Relaxed structures: Si3N4

In Si3N4, one Si atom in 18 was replaced by Sb or Bi. All runs used one cell of 42 atoms, in which the atoms and the lattice relaxed.

Sb substituting for Si in Si3N4 (P63/m), 1 in 18, spin-polarized, relaxed in PBEsol:
42
Lattice="0 -6.6146 3.7858 0 6.6712 3.8841 -8.8702 0 0" pbc="T T T"
N -6.653 2.024 1.411
N -3.695 1.976 1.393
N -0.74 1.976 1.393
Si -2.218 1.463 2.184
Si -8.127 1.61 2.272
Si -5.179 1.61 2.272
Si -6.653 -1.088 2.427
N -2.218 -0.267 2.354
Si -3.763 -1.092 2.473
Si -0.672 -1.092 2.473
N -8.101 -0.109 2.537
N -5.205 -0.109 2.537
N -2.218 -4.476 2.755
N -8.128 -4.446 2.775
N -5.178 -4.446 2.775
Si -6.653 -3.92 3.577
Si -3.704 -3.944 3.578
Si -0.731 -3.944 3.578
N -6.653 -2.189 3.765
N -3.704 -2.216 3.792
N -0.731 -2.216 3.792
N -2.218 1.967 3.813
N -8.144 2.296 3.882
N -5.161 2.296 3.882
Si -8.047 4.032 4.049
Si -5.258 4.032 4.049
Sb -2.218 3.932 4.3
N -6.653 4.583 4.869
N -3.992 4.76 4.877
N -0.443 4.76 4.877
Si -8.127 1.19 5.244
Si -5.178 1.19 5.244
N -6.653 0.242 5.27
N -3.728 0.19 5.303
N -0.707 0.19 5.303
Si -2.218 1.062 5.272
Si -3.713 -1.553 5.401
Si -0.722 -1.553 5.401
Si -6.653 -1.511 5.364
N -8.102 -2.015 6.188
N -5.203 -2.015 6.188
N -2.218 -1.987 6.175
